Relaxed structures: GaIn2BN4

Hydrostatic pressure was applied to GaIn2BN4. The atoms and the lattice relaxed at each pressure.

GaIn2BN4 (Cm), at 2 GPa, relaxed in PBE (VASP):
{"group": "Cm", "cell": {"a": 11.899, "b": 3.288, "c": 5.545, "beta": 116.12}, "sites": [["B", "2a", 0.0094, 0, 0.3703], ["Ga", "2a", 0.002, 0.5, 0.8243], ["In", "2a", 0.2388, 0.5, 0.4078], ["In", "2a", 0.2638, 0, 0.9268], ["N", "2a", 0.15, 0, 0.4933], ["N", "2a", 0.1772, 0.5, 0.9985], ["N", "2a", 0.4469, 0.5, 0.573], ["N", "2a", 0.4619, 0, 0.156]]}

GaIn2BN4 (Cm), at 4 GPa, relaxed in PBE (VASP):
{"group": "Cm", "cell": {"a": 11.874, "b": 3.264, "c": 5.522, "beta": 116.13}, "sites": [["B", "2a", 0.009, 0, 0.3685], ["Ga", "2a", 0.0019, 0.5, 0.8244], ["In", "2a", 0.2395, 0.5, 0.4087], ["In", "2a", 0.2641, 0, 0.9263], ["N", "2a", 0.1497, 0, 0.4932], ["N", "2a", 0.1769, 0.5, 0.9986], ["N", "2a", 0.4468, 0.5, 0.5732], ["N", "2a", 0.4621, 0, 0.1571]]}

GaIn2BN4 (Cm), at 6 GPa, relaxed in PBE (VASP):
{"group": "Cm", "cell": {"a": 11.848, "b": 3.242, "c": 5.5, "beta": 116.12}, "sites": [["B", "2a", 0.0086, 0, 0.367], ["Ga", "2a", 0.0019, 0.5, 0.8244], ["In", "2a", 0.2401, 0.5, 0.4094], ["In", "2a", 0.2644, 0, 0.926], ["N", "2a", 0.1495, 0, 0.4931], ["N", "2a", 0.1767, 0.5, 0.9988], ["N", "2a", 0.4466, 0.5, 0.5734], ["N", "2a", 0.4622, 0, 0.1579]]}
